Computed properties of NaLi7B4O10 (P1)

This crystal was derived from Na4B2O5 (C2/c) by replacing 87.5% of the Na by Li in an ordered pattern.

Method
Structure relaxed by PBE in the program VASP. Also run on that structure: the hybrid PBE0@PBE (GPAW). Relaxed separately: the machine-learned potential MACE-MPA-0.

Computing times, on virtual CPUs of a shared server
Method | k-points | One run
PBE (VASP) | 3×3×3 | not given
r2SCAN (GPAW) | 3×3×3 | 6.3 min on 4 CPUs
PBE0@PBE (GPAW) | 2×2×2 | 88 s on 4 CPUs
MACE-MPA-0 | n/a | under 1 s on 1 CPU
One run is the wall time to compute the 22-atom cell from scratch, at fixed geometry with those k-points, plus any analysis of its bands, orbitals and charges, which differs between methods.

An atom moved by 0.8 Å as the cell relaxed, so its bonds may not be those that it was built with. The cell's proportions changed by 24% as it relaxed.

Properties
Property | PBE | PBE0@PBE | MACE-MPA-0
Band gap (eV) | 4.48 | 6.94 | n/a
Formation energy (eV/atom) | −2.262 | n/a | −2.366
Volume per atom (Å³) | 9.78 | n/a | 9.86
Bulk modulus (GPa) | n/a | n/a | 50

In PBE the gap is indirect; the valence edge is mainly O p.

Stability
At 0 K, MACE-MPA-0 finds no imaginary vibration at the zone centre.

Structure
The crystal is triclinic (P1). Its primitive cell in POSCAR format:
NaLi7B4O10
1.0
1.576 -3.3298 4.398
1.8865 3.7663 4.6374
-6.6453 -0.2425 0.2138
B O Li Na
4 10 7 1
Direct
0.7651 0.0651 0.3503
0.9403 0.2526 0.145
0.224 0.9253 0.6509
0.0624 0.7417 0.8671
0.0283 0.9015 0.7417
0.9574 0.0824 0.254
0.2799 0.685 0.9994
0.3084 0.7467 0.4857
0.6992 0.8605 0.2845
0.1407 0.3448 0.1909
0.2911 0.1298 0.7258
0.8684 0.6499 0.8465
0.6759 0.2491 0.5104
0.7285 0.3173 0.0092
0.3371 0.9168 0.2776
0.0491 0.6785 0.2031
0.6416 0.1007 0.7301
0.9366 0.3195 0.7797
0.623 0.6542 0.0008
0.3434 0.4208 0.459
0.3693 0.3465 0.999
0.7305 0.6114 0.4893